HfTaS2Te2 (P2/m)

The starting structure is that of HfS2 (P-3m1), with half of the Hf replaced by Ta and half of the S replaced by Te in one ordered arrangement.

We optimised the atoms and lattice with plane-wave PBE+D3(BJ) in GPAW, keeping the symmetry.

Computing times, on virtual CPUs of a shared server
Method | k-points | One run
PBE+D3(BJ) (GPAW) | 5×10×6 | 2.5 min on 2 CPUs
One run is the wall time to compute the 6-atom cell from scratch, at fixed geometry with those k-points, plus any analysis of its bands, orbitals and charges, which differs between methods.

The density of states is a broadened average over interpolated bands, and can be 20% or more from the value at the Fermi level itself. The formation energy's elemental references include the S8 molecule. The k-mesh alone can make changes of about 3% in the density of states, so its trend here is hardly resolved.

The crystal is monoclinic (P2/m). Its primitive cell in extended XYZ format, in Å:
6
Lattice="6.4094 0 0.2744 0 3.5405 0 0.2796 0 6.187" pbc="T T T"
S 5.175 0 4.435
S 1.514 0 2.027
Te 2.184 1.77 5.015
Te 4.505 1.77 1.446
Hf 0 0 0
Ta 0.14 1.77 3.094

Property | PBE+D3(BJ)
Formation energy (eV/atom) | −0.953
Volume per atom (Å³) | 23.35
Density of states at E_F (states/eV per atom) | 0.49

It has no band gap in PBE+D3(BJ).